Relaxed structures: GaAl

Shear strain was applied to GaAl between [1-100] and [0001]. The strain is the decrease of the right angle between them, in hundredths of a radian. Indices refer to the conventional cell of the ordered crystal (R-3m). On the cubic axes of the simpler crystal in which Al and Ga aren't told apart, [0001] is of the type <111> and [1-100] is of the type <211>. Only the atoms relaxed in the strained cells.

GaAl (R-3m), relaxed in PBE (GPAW):
{"group": "R-3m", "cell": {"a": 2.914, "c": 14.388}, "sites": [["Al", "3a", 0, 0, 0], ["Ga", "3b", 0, 0, 0.5]]}

GaAl (R-3m), +1.5% shear strain between [1-100] and [0001], relaxed in PBE (GPAW):
{"group": "C2/m", "cell": {"a": 5.047, "b": 2.914, "c": 5.059, "beta": 108.56}, "sites": [["Al", "2a", 0, 0, 0], ["Ga", "2d", 0, 0.5, 0.5]]}

GaAl (R-3m), +3% shear strain between [1-100] and [0001], relaxed in PBE (GPAW) (doubtful):
{"group": "C2/m", "cell": {"a": 5.047, "b": 2.914, "c": 5.035, "beta": 107.79}, "sites": [["Al", "2a", 0, 0, 0], ["Ga", "2d", 0, 0.5, 0.5]]}

GaAl (R-3m), +4.5% shear strain between [1-100] and [0001], relaxed in PBE (GPAW) (doubtful):
{"group": "C2/m", "cell": {"a": 5.048, "b": 2.914, "c": 5.012, "beta": 107.02}, "sites": [["Al", "2a", 0, 0, 0], ["Ga", "2d", 0, 0.5, 0.5]]}
